Relaxed structures: Rb2PdC2

In strained Rb2PdC2, one C atom in 12 was replaced by B or P. All runs used one cell of 30 atoms, in which the atoms and the lattice normal to the strained plane relaxed.

Rb2PdC2 (P-3m1), under -0.75% of biaxial strain in the (0001) plane, relaxed in PBE (GPAW):
{"group": "P-3m1", "cell": {"a": 5.415, "c": 5.302}, "sites": [["C", "2c", 0, 0, 0.3802], ["Pd", "1a", 0, 0, 0], ["Rb", "2d", "1/3", "2/3", 0.2791]]}

B substituting for C in Rb2PdC2 (P-3m1), under -0.75% of biaxial strain in the (0001) plane, 1 in 12, spin-polarized, relaxed in PBE (GPAW):
{"group": "P31m", "cell": {"a": 9.379, "c": 10.651}, "sites": [["B", "1a", 0, 0, 0.6886], ["C", "1a", 0, 0, 0.1902], ["C", "1a", 0, 0, 0.3097], ["C", "1a", 0, 0, 0.8212], ["C", "2b", "1/3", "2/3", 0.1891], ["C", "2b", "1/3", "2/3", 0.3085], ["C", "2b", "1/3", "2/3", 0.6892], ["C", "2b", "1/3", "2/3", 0.8085], ["Pd", "1a", 0, 0, 0.0036], ["Pd", "1a", 0, 0, 0.499], ["Pd", "2b", "1/3", "2/3", 0.4987], ["Pd", "2b", "1/3", "2/3", 0.9989], ["Rb", "3c", 0, 0.3365, 0.138], ["Rb", "3c", 0, 0.3394, 0.6402], ["Rb", "3c", 0, 0.6659, 0.3633], ["Rb", "3c", 0, 0.6662, 0.8592]]}

P substituting for C in Rb2PdC2 (P-3m1), under -0.75% of biaxial strain in the (0001) plane, 1 in 12, spin-polarized, relaxed in PBE (GPAW):
{"group": "P31m", "cell": {"a": 9.379, "c": 10.802}, "sites": [["C", "1a", 0, 0, 0.2032], ["C", "1a", 0, 0, 0.3204], ["C", "1a", 0, 0, 0.8485], ["C", "2b", "1/3", "2/3", 0.1858], ["C", "2b", "1/3", "2/3", 0.3039], ["C", "2b", "1/3", "2/3", 0.686], ["C", "2b", "1/3", "2/3", 0.8041], ["P", "1a", 0, 0, 0.6985], ["Pd", "1a", 0, 0, 0.0234], ["Pd", "1a", 0, 0, 0.4991], ["Pd", "2b", "1/3", "2/3", 0.4942], ["Pd", "2b", "1/3", "2/3", 0.9953], ["Rb", "3c", 0, 0.3377, 0.1381], ["Rb", "3c", 0, 0.3541, 0.6313], ["Rb", "3c", 0, 0.6658, 0.865], ["Rb", "3c", 0, 0.6661, 0.355]]}
